Magnetic moments of Ca5Ni14B10 (Fmmm)

The starting structure is that of Sr5Rh14B10 (Fmmm), with Rh replaced by Ni, and Sr replaced by Ca.

Method
VASP relaxed the atoms and the lattice in PBE, with PBE PAW potentials (B, Ca_pv, Ni_pv), a 520 eV cutoff, Gaussian smearing of 0.1 eV and 6×6×6 k-points along the computed cell's own vectors. The spins are collinear and spin–orbit coupling is left out, so no moment has an orbital part. An atom's moment is the part within a sphere round it, so the atoms' moments needn't add up to the cell's.

Computing times, on virtual CPUs of a shared Intel Xeon server
Method | k-points | Work | Runs | Total CPU time
PBE (VASP) | 6×6×6 | 1 cell of 29 atoms, relaxed | 4 | 15 h
A total includes any relaxation, mostly from another method's geometry, and further runs for band edges, spin states, other properties or references, whose cells and meshes can differ.

The PBE formation energy is against the pure elements, each relaxed by the same method, and has no fitted corrections. In a test on known compounds, such values lay typically 0.05 eV per atom from measured enthalpies, and over 0.18 in one case of ten. It doesn't show whether the crystal is stable against other compounds.

Results
Net spin moment of the 29-atom cell: PBE gives 0.00 μB
Formation energy: PBE gives −0.327 eV/atom
Volume: PBE gives 11.20 Å³ per atom

In PBE the state given has no atom with a moment of 0.1 μB or more, and no gap or one of under 0.1 eV. Its spins started with sizes of 1.5 μB on Ni. The crystal was first relaxed from a start with parallel spins, and two other patterns of signs were then tried at that geometry. Both ended with much the same moments as the first. An order that wasn't tried may lie lower. The relaxation kept the symmetry of the atoms and their starting spins. Any distortions of under 0.02 Å were then averaged out.

Structure
The crystal is orthorhombic (Fmmm). Its 29-atom cell in POSCAR format:
Ca5Ni14B10
1.0
5.0216 0 0
-2.5108 -4.418 0
-2.5108 0 -14.6342
B Ca Ni
10 5 14
Direct
0.9389 0.2854 0.5923
0.0611 0.7146 0.4077
0.3466 0.2854 0.4077
0.6534 0.7146 0.5923
0.0783 0.3619 0.7946
0.9217 0.6381 0.2054
0.2837 0.3619 0.2054
0.7163 0.6381 0.7946
0.1399 0.2798 0
0.8601 0.7202 0
0.2909 0 0.5819
0.7091 0 0.4181
0.3961 0 0.7922
0.6039 0 0.2078
0.5 0 0
0.25 0.5 0.5
0.75 0.5 0.5
0.3415 0.5 0.6831
0.1585 0.5 0.3169
0.6585 0.5 0.3169
0.8415 0.5 0.6831
0.4533 0.5 0.9066
0.0467 0.5 0.0934
0.5467 0.5 0.0934
0.9533 0.5 0.9066
0.1474 0 0.2949
0.8526 0 0.7051
0.0587 0 0.1175
0.9413 0 0.8825

Spin moments in μB, in the same order of atoms:
PBE: 0.00 0.00 0.00 0.00 0.00 0.00 0.00 0.00 0.00 0.00 0.00 0.00 0.00 0.00 0.00 0.00 0.00 0.00 0.00 0.00 0.00 0.00 0.00 0.00 0.00 0.00 0.00 0.00 0.00